Relaxed structures: W4Se5Te3

In W4Se5Te3, one Te atom in 9 (site 2 of 3) was replaced by As, Sb or I. All runs used one cell of 36 atoms, in which the atoms and the lattice relaxed.

W4Se5Te3 (P3m1), relaxed in PBE+D3(BJ) (GPAW):
{"group": "P3m1", "cell": {"a": 3.355, "c": 26.234}, "sites": [["Se", "1b", "1/3", "2/3", 0.0554], ["Se", "1b", "1/3", "2/3", 0.5611], ["Se", "1c", "2/3", "1/3", 0.3082], ["Se", "1c", "2/3", "1/3", 0.8147], ["Se", "1c", "2/3", "1/3", 0.9411], ["Te", "1b", "1/3", "2/3", 0.1902], ["Te", "1b", "1/3", "2/3", 0.6959], ["Te", "1c", "2/3", "1/3", 0.443], ["W", "1b", "1/3", "2/3", 0.3708], ["W", "1b", "1/3", "2/3", 0.8778], ["W", "1c", "2/3", "1/3", 0.118], ["W", "1c", "2/3", "1/3", 0.6238]]}

As substituting for Te (site 2 of 3) in W4Se5Te3 (P3m1), 1 in 9, spin-polarized, relaxed in PBE+D3(BJ) (GPAW):
{"group": "P31m", "cell": {"a": 5.805, "c": 26.0}, "sites": [["As", "1a", 0, 0, 0.8141], ["Se", "1a", 0, 0, 0.4399], ["Se", "1a", 0, 0, 0.9445], ["Se", "2b", "1/3", "2/3", 0.4398], ["Se", "2b", "1/3", "2/3", 0.9425], ["Se", "3c", 0, 0.6665, 0.0564], ["Se", "3c", 0, 0.6667, 0.184], ["Se", "3c", 0, 0.6688, 0.6951], ["Te", "1a", 0, 0, 0.3037], ["Te", "2b", "1/3", "2/3", 0.3037], ["Te", "2b", "1/3", "2/3", 0.8081], ["Te", "3c", 0, 0.6661, 0.559], ["W", "1a", 0, 0, 0.1202], ["W", "1a", 0, 0, 0.6317], ["W", "2b", "1/3", "2/3", 0.1202], ["W", "2b", "1/3", "2/3", 0.6322], ["W", "3c", 0, 0.6667, 0.3766], ["W", "3c", 0, 0.6739, 0.8799]]}

Sb substituting for Te (site 2 of 3) in W4Se5Te3 (P3m1), 1 in 9, spin-polarized, relaxed in PBE+D3(BJ) (GPAW):
{"group": "P31m", "cell": {"a": 5.804, "c": 26.183}, "sites": [["Sb", "1a", 0, 0, 0.8061], ["Se", "1a", 0, 0, 0.439], ["Se", "1a", 0, 0, 0.9458], ["Se", "2b", "1/3", "2/3", 0.439], ["Se", "2b", "1/3", "2/3", 0.9451], ["Se", "3c", 0, 0.333, 0.6925], ["Se", "3c", 0, 0.3333, 0.1848], ["Se", "3c", 0, 0.3334, 0.0582], ["Te", "1a", 0, 0, 0.3038], ["Te", "2b", "1/3", "2/3", 0.3038], ["Te", "2b", "1/3", "2/3", 0.8104], ["Te", "3c", 0, 0.3333, 0.5573], ["W", "1a", 0, 0, 0.1215], ["W", "1a", 0, 0, 0.6297], ["W", "2b", "1/3", "2/3", 0.1215], ["W", "2b", "1/3", "2/3", 0.6297], ["W", "3c", 0, 0.3292, 0.8828], ["W", "3c", 0, 0.3333, 0.3761]]}

I substituting for Te (site 2 of 3) in W4Se5Te3 (P3m1), 1 in 9, spin-polarized, relaxed in PBE+D3(BJ) (GPAW) (doubtful):
{"group": "P31m", "cell": {"a": 5.804, "c": 26.258}, "sites": [["I", "1a", 0, 0, 0.8079], ["Se", "1a", 0, 0, 0.4392], ["Se", "1a", 0, 0, 0.9432], ["Se", "2b", "1/3", "2/3", 0.4391], ["Se", "2b", "1/3", "2/3", 0.9456], ["Se", "3c", 0, 0.6666, 0.1858], ["Se", "3c", 0, 0.6667, 0.6917], ["Se", "3c", 0, 0.667, 0.0594], ["Te", "1a", 0, 0, 0.3042], ["Te", "2b", "1/3", "2/3", 0.3043], ["Te", "2b", "1/3", "2/3", 0.8081], ["Te", "3c", 0, 0.6666, 0.5567], ["W", "1a", 0, 0, 0.1227], ["W", "1a", 0, 0, 0.629], ["W", "2b", "1/3", "2/3", 0.1226], ["W", "2b", "1/3", "2/3", 0.6291], ["W", "3c", 0, 0.6578, 0.8821], ["W", "3c", 0, 0.6671, 0.3765]]}
